Monoclinic Ag4Al from first principles

This crystal was built from Ag4In (C2/m) by replacing In by Al.

How was it computed?
The geometry is from r2SCAN (our DFT code, 500 eV cutoff) under symmetry constraints. Values from PBEsol (our DFT code) follow a separate relaxation.

Computing times, on virtual CPUs of a shared AMD EPYC server
Method | k-points | One run
r2SCAN (our DFT code) | 11×11×9 | 2.1 min on 1 CPU
PBEsol (our DFT code) | 11×11×9 | 66 s on 1 CPU
TM (VASP) | 11×11×9 | not given
SCAN (VASP) | 11×11×9 | not given
HSE06 (our DFT code) | 9×9×7 | 57 s on 6 CPUs
One run is the wall time to compute the 5-atom cell from scratch, at fixed geometry with those k-points, plus any analysis of its bands, orbitals and charges, which differs between methods.

The plasma energy is the unscreened one, from the bands' slopes on the Fermi surface, which was sampled on a fine grid of its own, and not on the k-mesh. It is not the plasmon's energy, which is shifted by transitions between bands. Among metals that have been measured, Drude fits to optical data mostly come within 10% of such values for simple and noble metals. They are up to about 40% lower for transition metals and their compounds, and lower still for strongly correlated ones. The mean over directions is a root mean square. The resistivity is only the part that phonons cause in a perfect, ordered crystal, by the Boltzmann equation with harmonic phonons and no thermal expansion. In tests, half of 74 compounds measured 1.1 to 2 times r2SCAN's value, or 1.2 to 2.1 times PBEsol's, in part from their defects. A quarter measured more, carbides often several times as much, and a few about a third less than was computed. The mean over directions is the inverse of the mean conductivity, and is near a polycrystal's value.

Where are the atoms?
The crystal is monoclinic (C2/m). Its primitive cell in extended XYZ format, in Å:
5
Lattice="4.5371 -2.0594 -0.6579 4.5371 2.0594 -0.6579 -4.0651 0 5.0797" pbc="T T T"
Ag -0.581 0 2.777
Ag 5.59 0 0.987
Ag 2.781 0 0.473
Ag 2.228 0 3.291
Al 0 0 0

What does the calculation predict?
Property | Method and value
Formation energy (eV/atom) | r2SCAN gives −0.028, PBEsol gives −0.081
Volume per atom (Å³) | r2SCAN gives 16.78, PBEsol gives 16.30
Resistivity from phonons at 300 K (mean over directions), in μΩ cm | r2SCAN gives 5.52, PBEsol gives 5.15
Drude plasma energy (mean over directions), in eV | r2SCAN gives 8.34, PBEsol gives 8.25

It has no band gap in r2SCAN. It has none in HSE06 either.

What is known of its stability?
At 0 K, r2SCAN finds no imaginary vibration in a supercell of 160 atoms.